Relaxed structures: PtSb

Biaxial strain was applied to PtSb in the (11-20) plane. Positive strain is tensile. The atoms and the rest of the lattice relaxed, so that the only stress is the imposed one.

PtSb (P63/mmc), -2% biaxial strain in the (11-20) plane, relaxed in PBE (VASP):
{"group": "Cmcm", "cell": {"a": 4.327, "b": 7.175, "c": 5.426}, "sites": [["Pt", "4a", 0, 0, 0], ["Sb", "4c", 0, 0.3382, 0.75]]}

PtSb (P63/mmc), -1% biaxial strain in the (11-20) plane, relaxed in PBE (VASP):
{"group": "Cmcm", "cell": {"a": 4.276, "b": 7.248, "c": 5.482}, "sites": [["Pt", "4a", 0, 0, 0], ["Sb", "4c", 0, 0.3357, 0.75]]}

PtSb (P63/mmc), +1% biaxial strain in the (11-20) plane, relaxed in PBE (VASP):
{"group": "Cmcm", "cell": {"a": 4.175, "b": 7.394, "c": 5.592}, "sites": [["Pt", "4a", 0, 0, 0], ["Sb", "4c", 0, 0.3309, 0.25]]}

PtSb (P63/mmc), +2% biaxial strain in the (11-20) plane, relaxed in PBE (VASP):
{"group": "Cmcm", "cell": {"a": 4.119, "b": 7.468, "c": 5.648}, "sites": [["Pt", "4a", 0, 0, 0], ["Sb", "4c", 0, 0.3284, 0.25]]}

PtSb (P63/mmc), +2% biaxial strain in the (11-20) plane, other dimensions held, relaxed in PBE (VASP):
{"group": "Cmcm", "cell": {"a": 4.227, "b": 7.468, "c": 5.648}, "sites": [["Pt", "4a", 0, 0, 0], ["Sb", "4c", 0, 0.3314, 0.25]]}
